Crystal record: Be4SeO7 (R3)

This crystal was derived from MgO2 (Pa-3) by replacing Mg by Be, then replacing 12.5% of the O by Se in an ordered pattern.

How was it computed?
The geometry is from HSE06 (VASP, 520 eV cutoff) under symmetry constraints. Single-point runs followed with MS2 (GPAW). Values from r2SCAN (VASP) and the machine-learned potential MACE-MPA-0 follow a separate relaxation.

Computing times, on virtual CPUs of a shared Intel Xeon server
Method | k-points | One run
HSE06 (VASP) | 4×4×4 | not given
r2SCAN (VASP) | 7×7×7 | not given
MS2 (GPAW) | 7×7×7 | 3.8 min on 6 CPUs
DD-r2SCANH (VASP) | 4×4×4 | not given
HSE06+BSE (VASP) | 8×8×8 | not given
MACE-MPA-0 | n/a | under 1 s on 1 CPU
One run is the wall time to compute the 12-atom cell from scratch, at fixed geometry with those k-points, plus any analysis of its bands, orbitals and charges, which differs between methods. One run of DD-r2SCANH (VASP) leaves out the run for its permittivity. Semilocal runs correct the energies, forces and stresses of HSE06 (VASP) for a coarse k-mesh, and a single run's time leaves them out. The time of a method with +BSE in its name includes its semilocal bands and screening, but not the run whose gap it borrows.

A machine-learned potential finds that this structure, once disturbed, distorts and gains at least 107 meV per atom. The HSE06 k-mesh is coarse, which can put its gap about 0.05 eV off.

Where are the atoms?
The crystal is trigonal (R3). Its primitive cell in extended XYZ format, in Å:
12
Lattice="4.6667 0.0644 0.0644 0.0644 4.6667 0.0644 0.0644 0.0644 4.6667" pbc="T T T"
Se 1.842 1.842 1.842
O 2.919 2.919 2.919
O 0.424 2.929 4.184
O 4.209 1.943 0.293
O 4.184 0.424 2.929
O 0.293 4.209 1.943
O 2.929 4.184 0.424
O 1.943 0.293 4.209
Be 4.665 4.665 4.665
Be 2.683 4.628 2.85
Be 2.85 2.683 4.628
Be 4.628 2.85 2.683

What does the calculation predict?
Band gap (eV): HSE06 gives 4.75, r2SCAN gives 3.42, MS2 gives 3.69
Formation energy (eV/atom): HSE06 gives −1.198, r2SCAN gives −1.301, MACE-MPA-0 gives −1.208
Volume per atom (Å³): HSE06 gives 8.46, r2SCAN gives 8.47, MACE-MPA-0 gives 9.29

In HSE06 the valence edge is mainly O p and Se p; the conduction edge is mainly Se p and O p. Excitons were added by the Bethe-Salpeter equation (HSE06+BSE, in VASP), on r2SCAN bands moved rigidly to the gap of HSE06. In tests, such excitons' binding energies lay 10 to 90% above those of published calculations. The ions are held still. In a polar crystal their screening weakens the real binding, at times severalfold if it is well under 1 eV. The equation's k-mesh and limited bands can put its refractive index 5% off, or 10% near the absorption edge. HSE06's gap is often 1 to 3 eV too narrow in a wide-gap crystal, and about 1 eV in a thin film, which puts the excitons too low by as much, and an index up to 15% too high. In HSE06+BSE, the lowest direct exciton's binding energy is 1.28 eV, the lowest bright exciton's energy is 3.47 eV and the mean refractive index at 589 nm is 2.08. The binding energy counts from the smallest direct gap, and that exciton is bright.

What is known of its stability?
At 0 K, PBEsol in the program VASP finds it unstable against strain.